Relaxed structures: TiAl

Biaxial strain was applied to TiAl in the (001) plane. Positive strain is tensile. The atoms and the rest of the lattice relaxed, so that the only stress is the imposed one.

TiAl (P4/mmm), -3% biaxial strain in the (001) plane, relaxed in PBEsol (our DFT code):
{"group": "P4/mmm", "cell": {"a": 2.714, "c": 4.158}, "sites": [["Al", "1a", 0, 0, 0], ["Ti", "1d", 0.5, 0.5, 0.5]]}

TiAl (P4/mmm), -3% biaxial strain in the (001) plane, relaxed in optB88-vdW (VASP):
{"group": "P4/mmm", "cell": {"a": 2.73, "c": 4.194}, "sites": [["Al", "1a", 0, 0, 0], ["Ti", "1d", 0.5, 0.5, 0.5]]}

TiAl (P4/mmm), -3% biaxial strain in the (001) plane, relaxed in r2SCAN (our DFT code):
{"group": "P4/mmm", "cell": {"a": 2.73, "c": 4.178}, "sites": [["Al", "1a", 0, 0, 0], ["Ti", "1d", 0.5, 0.5, 0.5]]}

TiAl (P4/mmm), -1.5% biaxial strain in the (001) plane, relaxed in PBEsol (our DFT code):
{"group": "P4/mmm", "cell": {"a": 2.756, "c": 4.099}, "sites": [["Al", "1a", 0, 0, 0], ["Ti", "1d", 0.5, 0.5, 0.5]]}

TiAl (P4/mmm), -1.5% biaxial strain in the (001) plane, relaxed in optB88-vdW (VASP):
{"group": "P4/mmm", "cell": {"a": 2.772, "c": 4.136}, "sites": [["Al", "1a", 0, 0, 0], ["Ti", "1d", 0.5, 0.5, 0.5]]}

TiAl (P4/mmm), -1.5% biaxial strain in the (001) plane, relaxed in r2SCAN (our DFT code):
{"group": "P4/mmm", "cell": {"a": 2.772, "c": 4.116}, "sites": [["Al", "1a", 0, 0, 0], ["Ti", "1d", 0.5, 0.5, 0.5]]}

TiAl (P4/mmm), +1.5% biaxial strain in the (001) plane, relaxed in PBEsol (our DFT code):
{"group": "P4/mmm", "cell": {"a": 2.84, "c": 3.96}, "sites": [["Al", "1a", 0, 0, 0], ["Ti", "1d", 0.5, 0.5, 0.5]]}

TiAl (P4/mmm), +1.5% biaxial strain in the (001) plane, relaxed in optB88-vdW (VASP):
{"group": "P4/mmm", "cell": {"a": 2.856, "c": 4.003}, "sites": [["Al", "1a", 0, 0, 0], ["Ti", "1d", 0.5, 0.5, 0.5]]}

TiAl (P4/mmm), +1.5% biaxial strain in the (001) plane, relaxed in r2SCAN (our DFT code):
{"group": "P4/mmm", "cell": {"a": 2.857, "c": 3.994}, "sites": [["Al", "1a", 0, 0, 0], ["Ti", "1d", 0.5, 0.5, 0.5]]}

TiAl (P4/mmm), +3% biaxial strain in the (001) plane, relaxed in PBEsol (our DFT code):
{"group": "P4/mmm", "cell": {"a": 2.882, "c": 3.889}, "sites": [["Al", "1a", 0, 0, 0], ["Ti", "1d", 0.5, 0.5, 0.5]]}

TiAl (P4/mmm), +3% biaxial strain in the (001) plane, relaxed in optB88-vdW (VASP):
{"group": "P4/mmm", "cell": {"a": 2.898, "c": 3.933}, "sites": [["Al", "1a", 0, 0, 0], ["Ti", "1d", 0.5, 0.5, 0.5]]}

TiAl (P4/mmm), +3% biaxial strain in the (001) plane, relaxed in r2SCAN (our DFT code):
{"group": "P4/mmm", "cell": {"a": 2.899, "c": 3.923}, "sites": [["Al", "1a", 0, 0, 0], ["Ti", "1d", 0.5, 0.5, 0.5]]}

TiAl (P4/mmm), +3% biaxial strain in the (001) plane, relaxed in LDA (SIESTA):
{"group": "P4/mmm", "cell": {"a": 2.852, "c": 3.868}, "sites": [["Al", "1a", 0, 0, 0], ["Ti", "1d", 0.5, 0.5, 0.5]]}

TiAl (P4/mmm), +3% biaxial strain in the (001) plane, other dimensions held, relaxed in PBEsol (our DFT code):
{"group": "P4/mmm", "cell": {"a": 2.882, "c": 4.031}, "sites": [["Al", "1a", 0, 0, 0], ["Ti", "1d", 0.5, 0.5, 0.5]]}

TiAl (P4/mmm), +3% biaxial strain in the (001) plane, other dimensions held, relaxed in optB88-vdW (VASP):
{"group": "P4/mmm", "cell": {"a": 2.898, "c": 4.069}, "sites": [["Al", "1a", 0, 0, 0], ["Ti", "1d", 0.5, 0.5, 0.5]]}

TiAl (P4/mmm), +3% biaxial strain in the (001) plane, other dimensions held, relaxed in r2SCAN (our DFT code):
{"group": "P4/mmm", "cell": {"a": 2.899, "c": 4.055}, "sites": [["Al", "1a", 0, 0, 0], ["Ti", "1d", 0.5, 0.5, 0.5]]}
